Relaxed structures: WSTe

Biaxial strain was applied to WSTe in the (0001) plane. Positive strain is tensile. Indices refer to the conventional cell of the ordered crystal (P-3m1). The atoms and the rest of the lattice relaxed, so that the only stress is the imposed one.

WSTe (P-3m1), relaxed in r2SCAN+D3(BJ) (VASP):
{"group": "P-3m1", "cell": {"a": 3.344, "c": 13.316}, "sites": [["S", "2d", "1/3", "2/3", 0.8858], ["Te", "2d", "1/3", "2/3", 0.6328], ["W", "2d", "1/3", "2/3", 0.2249]]}

WSTe (P-3m1), relaxed in r2SCAN+rVV10 (VASP):
{"group": "P-3m1", "cell": {"a": 3.351, "c": 13.416}, "sites": [["S", "2d", "1/3", "2/3", 0.8854], ["Te", "2d", "1/3", "2/3", 0.6339], ["W", "2d", "1/3", "2/3", 0.2246]]}

WSTe (P-3m1), +0.8% biaxial strain in the (0001) plane, relaxed in r2SCAN+D3(BJ) (VASP):
{"group": "P-3m1", "cell": {"a": 3.371, "c": 13.271}, "sites": [["S", "2d", "1/3", "2/3", 0.8855], ["Te", "2d", "1/3", "2/3", 0.6332], ["W", "2d", "1/3", "2/3", 0.2248]]}

WSTe (P-3m1), +0.8% biaxial strain in the (0001) plane, relaxed in rev-vdW-DF2 (Quantum ESPRESSO):
{"group": "P-3m1", "cell": {"a": 3.381, "c": 13.266}, "sites": [["S", "2d", "1/3", "2/3", 0.8864], ["Te", "2d", "1/3", "2/3", 0.6308], ["W", "2d", "1/3", "2/3", 0.2249]]}

WSTe (P-3m1), +1.6% biaxial strain in the (0001) plane, relaxed in r2SCAN+D3(BJ) (VASP):
{"group": "P-3m1", "cell": {"a": 3.398, "c": 13.229}, "sites": [["S", "2d", "1/3", "2/3", 0.8852], ["Te", "2d", "1/3", "2/3", 0.6336], ["W", "2d", "1/3", "2/3", 0.2248]]}

WSTe (P-3m1), +1.6% biaxial strain in the (0001) plane, relaxed in rev-vdW-DF2 (Quantum ESPRESSO):
{"group": "P-3m1", "cell": {"a": 3.408, "c": 13.219}, "sites": [["S", "2d", "1/3", "2/3", 0.8861], ["Te", "2d", "1/3", "2/3", 0.6312], ["W", "2d", "1/3", "2/3", 0.2248]]}

WSTe (P-3m1), +2.4% biaxial strain in the (0001) plane, relaxed in r2SCAN+D3(BJ) (VASP):
{"group": "P-3m1", "cell": {"a": 3.425, "c": 13.187}, "sites": [["S", "2d", "1/3", "2/3", 0.8849], ["Te", "2d", "1/3", "2/3", 0.634], ["W", "2d", "1/3", "2/3", 0.2248]]}

WSTe (P-3m1), +2.4% biaxial strain in the (0001) plane, relaxed in rev-vdW-DF2 (Quantum ESPRESSO):
{"group": "P-3m1", "cell": {"a": 3.435, "c": 13.172}, "sites": [["S", "2d", "1/3", "2/3", 0.8858], ["Te", "2d", "1/3", "2/3", 0.6315], ["W", "2d", "1/3", "2/3", 0.2248]]}

WSTe (P-3m1), +2.4% biaxial strain in the (0001) plane, relaxed in r2SCAN+rVV10 (VASP):
{"group": "P-3m1", "cell": {"a": 3.432, "c": 13.276}, "sites": [["S", "2d", "1/3", "2/3", 0.8846], ["Te", "2d", "1/3", "2/3", 0.635], ["W", "2d", "1/3", "2/3", 0.2245]]}

WSTe (P-3m1), +2.4% biaxial strain in the (0001) plane, other dimensions held, relaxed in r2SCAN+D3(BJ) (VASP):
{"group": "P-3m1", "cell": {"a": 3.425, "c": 13.316}, "sites": [["S", "2d", "1/3", "2/3", 0.8841], ["Te", "2d", "1/3", "2/3", 0.6353], ["W", "2d", "1/3", "2/3", 0.2246]]}

WSTe (P-3m1), +2.4% biaxial strain in the (0001) plane, other dimensions held, relaxed in rev-vdW-DF2 (Quantum ESPRESSO):
{"group": "P-3m1", "cell": {"a": 3.435, "c": 13.314}, "sites": [["S", "2d", "1/3", "2/3", 0.8848], ["Te", "2d", "1/3", "2/3", 0.633], ["W", "2d", "1/3", "2/3", 0.2248]]}
